Relaxed structures: Mo2S3Se

The amount of Fe in Mo2S3Se was varied, by putting it in place of one Mo atom (next to 6 S) in cells of 24 and 12 atoms. In each cell the atoms and the lattice relaxed.

Fe substituting for Mo (next to 6 S) in Mo2S3Se (Pmn21), 12.5% Fe, spin-polarized, relaxed in PBE+D3(BJ) (VASP):
24
Lattice="-5.5014 -3.1806 -0.0124 -5.5014 3.1806 -0.0124 -0.0281 0 -12.2116" pbc="T T T"
Mo -6.451 -1.601 -12.219
Mo -6.451 1.601 -12.219
S -4.585 -1.635 -10.717
S -7.425 0 -10.728
S -1.869 0 -10.651
S -4.585 1.635 -10.717
Se -6.431 -1.588 -7.854
Se -6.431 1.588 -7.854
S -9.179 0 -7.662
S -3.678 0 -7.652
Mo -4.6 -1.59 -6.12
Mo -7.35 0 -6.123
Mo -1.849 0 -6.111
Mo -4.6 1.59 -6.12
S -6.435 -1.59 -4.587
S -6.435 1.59 -4.587
Se -9.19 0 -4.402
Se -3.691 0 -4.384
S -1.823 0 -1.565
S -4.559 -1.632 -1.508
S -7.371 0 -1.519
S -4.559 1.632 -1.508
Fe -9.169 0 -0.025
Mo -3.655 0 -0.008

Fe substituting for Mo (next to 6 S) in Mo2S3Se (Pmn21), 25% Fe, spin-polarized, relaxed in PBE+D3(BJ) (VASP):
12
Lattice="0 -3.2028 0 -5.4562 0 -0.0473 -0.1069 0 -12.0634" pbc="T T T"
Mo -1.031 -1.601 -12.067
S -4.556 -1.601 -10.704
S -1.984 0 -10.576
Se -0.977 -1.601 -7.777
S -3.708 0 -7.6
Mo -4.624 -1.601 -6.075
Mo -1.898 0 -6.05
S -1.004 -1.601 -4.508
Se -3.742 0 -4.335
S -1.839 0 -1.521
S -4.426 -1.601 -1.42
Fe -3.589 0 -0.031
